Orthorhombic Cd7S4Te3 from first principles

Cd7S4Te3 was modelled from Cd7S4Se3 (Imm2; itself made from CdS by substitution) by replacing Se by Te.

Our DFT code relaxed the cell in HSE06, with our DFT code's soft PAW datasets, plane waves to 420 eV, Gaussian smearing of 0.02 eV, and energies, forces and stresses corrected to twice the k-points along each axis by r2SCAN's change. A copy was also relaxed with r2SCAN (our DFT code).

Computing times, on virtual CPUs of a shared Intel Xeon server
Method | k-points | One run
HSE06 (our DFT code) | 3×3×3 | 2.2 min on 4 CPUs
r2SCAN (our DFT code) | 6×6×6 | 2.4 min on 4 CPUs
One run is the wall time to compute the 14-atom cell from scratch, at fixed geometry with those k-points, plus any analysis of its bands, orbitals and charges, which differs between methods. Semilocal runs correct the energies, forces and stresses of HSE06 (our DFT code) for a coarse k-mesh, and a single run's time leaves them out.

Spin-orbit coupling is left out of the properties listed below, though the crystal holds Te. The formation energy's elemental references include the S8 molecule. The HSE06 k-mesh is coarse, which can put its gap about 0.1 eV off.

The crystal is orthorhombic (Imm2). Its primitive cell in fractional coordinates:
a, b, c = 4.367, 6.157, 15.742 Å; α, β, γ = 78.72°, 97.97°, 90°
S 0.2152 0.5378 0.4303
S 0.7848 0.9681 0.5697
S 0.9282 0.8172 0.8565
S 0.0718 0.6737 0.1435
Te 0.6475 0.105 0.295
Te 0.3525 0.4001 0.705
Te 0.5 0.2486 0
Cd 0.1425 0.8255 0.285
Cd 0.722 0.3062 0.4441
Cd 0.278 0.7503 0.5559
Cd 0.8575 0.1105 0.715
Cd 0.4264 0.5943 0.8528
Cd 0 0.9655 0
Cd 0.5736 0.4471 0.1472

Property | Method and value
Band gap (eV) | HSE06 gives 1.39, r2SCAN gives 0.96
Formation energy (eV/atom) | HSE06 gives −0.673, r2SCAN gives −0.684
Volume per atom (Å³) | HSE06 gives 29.35, r2SCAN gives 29.25

In HSE06 the gap is direct. PBEsol in our DFT code disagrees on the band gap, giving 0.46 eV. SOGGA in the program VASP disagrees on the formation energy, giving −0.445 eV/atom. The hybrid DD-RSH-CAM+SOC in our DFT code has no result, as it needs a permittivity, and no sound one was reached.

At 0 K, HSE06 finds no imaginary vibration at the zone centre.